Crystal record: Tl4Au6S5 (P31m)

Tl4Au6S5 was built from Cs4Au6S5 (P31m) by replacing Cs by Tl.

How was it computed?
PBEsol: plane-wave DFT (GPAW), gave the structure
HSE06: hybrid DFT (VASP), at the PBEsol geometry
PET-OMat-S: machine-learned potential, relaxed for itself

Computing times, on virtual CPUs of a shared server
Method | k-points | One run
PBEsol (GPAW) | 3×3×5 | 3 min on 4 CPUs
HSE06 (VASP) | 2×2×3 | not given
PET-OMat-S | n/a | under 1 s on 1 CPU
One run is the wall time to compute the 15-atom cell from scratch, at fixed geometry with those k-points, plus any analysis of its bands, orbitals and charges, which differs between methods.

The HSE06 k-mesh misses a band edge, which was reached by a step of 0.53 eV along the PBEsol bands. Spin-orbit coupling is left out of the properties listed below, though the crystal holds Tl. The formation energy's elemental references include the S8 molecule.

Where are the atoms?
The crystal is trigonal (P31m). Its primitive cell in extended XYZ format, in Å:
15
Lattice="4.9441 0 8.5635 4.9441 0 -8.5635 0 4.5008 0" pbc="T T T"
S 4.944 0.886 -2.854
S 4.944 0.886 2.854
S 7.624 2.881 0
S 1.132 2.881 1.961
S 1.132 2.881 -1.961
Tl 0 0.345 0
Tl 2.867 2.285 -4.966
Tl 4.154 2.285 0
Tl 2.867 2.285 4.966
Au 6.386 4.139 1.51
Au 3.059 4.139 2.278
Au 5.388 4.139 4.775
Au 6.386 4.139 -1.51
Au 5.388 4.139 -4.775
Au 3.059 4.139 -2.278

What does the calculation predict?
Property | Method and value
Band gap (eV) | PBEsol gives 0.71, HSE06 gives 1.33
Formation energy (eV/atom) | PBEsol gives −0.141, PET-OMat-S gives −0.258
Volume per atom (Å³) | PBEsol gives 25.41, PET-OMat-S gives 29.36
Bulk modulus (GPa) | PET-OMat-S gives 9

In PBEsol the gap is indirect.

What is known of its stability?
At 0 K, PET-OMat-S finds a vibration that is very soft or unstable.